Crystal record: Ta2ReMoP4 (Pmm2)

Ta2ReMoP4 was modelled from Ta2WMoP4 (Pmm2; itself made from MoP by substitution) by replacing W by Re.

r2SCAN: meta-GGA DFT (VASP), gave the structure
PET-OMAD-S: machine-learned potential, relaxed for itself

Computing times, on virtual CPUs of a shared Intel Xeon server
Method | k-points | One run
r2SCAN (VASP) | 12×6×7 | not given
r2SCAN (GPAW) | 12×6×7 | 3.6 min on 8 CPUs
r2SCAN+rVV10 (VASP) | 12×6×7 | not given
PET-OMAD-S | n/a | under 1 s on 1 CPU
One run is the wall time to compute the 8-atom cell from scratch, at fixed geometry with those k-points, plus any analysis of its bands, orbitals and charges, which differs between methods.

The formation energy's elemental references include orthorhombic P. The density of states is a broadened average over interpolated bands, and can be 20% or more from the value at the Fermi level itself.

data_Ta2ReMoP4
_symmetry_space_group_name_H-M 'Pmm2'
_symmetry_Int_Tables_number 25
_cell_length_a 3.271
_cell_length_b 6.458
_cell_length_c 5.656
_cell_angle_alpha 90
_cell_angle_beta 90
_cell_angle_gamma 90
loop_
_atom_site_label
_atom_site_fract_x
_atom_site_fract_y
_atom_site_fract_z
P1 0.5 0.2432 0.8328
P2 0 0.2425 0.3341
Mo1 0 0 0.9989
Ta1 0 0.5 0.9996
Ta2 0.5 0.5 0.4997
Re1 0.5 0 0.5012

Formation energy (eV/atom): r2SCAN gives −0.681, PET-OMAD-S gives −0.735
Volume per atom (Å³): r2SCAN gives 14.94, PET-OMAD-S gives 14.63
Bulk modulus (GPa): PET-OMAD-S gives 217
Density of states at E_F (states/eV per atom): r2SCAN gives 0.48

It has no band gap in r2SCAN, and the states at the Fermi level are mainly Ta d, Re d and Mo d.

At 0 K, PET-OMAD-S finds no imaginary vibration in a supercell of 16 atoms.